Relaxed structures: Mo4ZrSTe9

In Mo4ZrSTe9, every Zr atom was replaced by Ti, V or Sn. Each began in the structure of Mo4ZrSTe9, and the atoms and the lattice relaxed within its symmetry.

Mo4TiSTe9 (Cm), relaxed in rVV10:
{"group": "Cm", "cell": {"a": 23.471, "b": 3.579, "c": 9.44, "beta": 97.59}, "sites": [["Mo", "2a", 0.1166, 0.5, 0.7877], ["Mo", "2a", 0.1851, 0, 0.63], ["Mo", "2a", 0.4041, 0, 0.1791], ["Mo", "2a", 0.4766, 0.5, 0.0101], ["S", "2a", 0.326, 0.5, 0.1303], ["Te", "2a", 0.0209, 0, 0.742], ["Te", "2a", 0.0725, 0.5, 0.0574], ["Te", "2a", 0.1092, 0.5, 0.4952], ["Te", "2a", 0.1943, 0, 0.9235], ["Te", "2a", 0.2217, 0, 0.3425], ["Te", "2a", 0.2783, 0.5, 0.6598], ["Te", "2a", 0.3948, 0, 0.4904], ["Te", "2a", 0.3966, 0, 0.8865], ["Te", "2a", 0.487, 0.5, 0.2945], ["Ti", "2a", 0.3162, 0.5, 0.3712]]}

Mo4VSTe9 (Cm), relaxed in rVV10:
{"group": "Cm", "cell": {"a": 23.417, "b": 3.543, "c": 9.421, "beta": 95.61}, "sites": [["Mo", "2a", 0.0238, 0, 0.9843], ["Mo", "2a", 0.1003, 0.5, 0.8083], ["Mo", "2a", 0.3142, 0.5, 0.3788], ["Mo", "2a", 0.3839, 0, 0.2192], ["S", "2a", 0.1768, 0, 0.8637], ["Te", "2a", 0.0145, 0, 0.7024], ["Te", "2a", 0.1037, 0.5, 0.1028], ["Te", "2a", 0.1068, 0.5, 0.5044], ["Te", "2a", 0.22, 0, 0.3474], ["Te", "2a", 0.2725, 0.5, 0.661], ["Te", "2a", 0.3066, 0.5, 0.0855], ["Te", "2a", 0.3896, 0, 0.5124], ["Te", "2a", 0.4275, 0, 0.9444], ["Te", "2a", 0.4799, 0.5, 0.2579], ["V", "2a", 0.1798, 0, 0.6275]]}

Mo4SnSTe9 (Cm), unstable to distortion according to a learned potential, relaxed in rVV10:
{"group": "Cm", "cell": {"a": 24.27, "b": 3.595, "c": 9.566, "beta": 97.55}, "sites": [["Mo", "2a", 0.1159, 0.5, 0.7896], ["Mo", "2a", 0.1833, 0, 0.6305], ["Mo", "2a", 0.4133, 0, 0.1704], ["Mo", "2a", 0.48, 0.5, 0.0059], ["S", "2a", 0.3385, 0.5, 0.1396], ["Sn", "2a", 0.3028, 0.5, 0.3882], ["Te", "2a", 0.0235, 0, 0.7406], ["Te", "2a", 0.0724, 0.5, 0.0543], ["Te", "2a", 0.1067, 0.5, 0.5056], ["Te", "2a", 0.1915, 0, 0.9215], ["Te", "2a", 0.2042, 0, 0.3349], ["Te", "2a", 0.2732, 0.5, 0.6829], ["Te", "2a", 0.3993, 0, 0.4681], ["Te", "2a", 0.4031, 0, 0.8798], ["Te", "2a", 0.4922, 0.5, 0.2885]]}
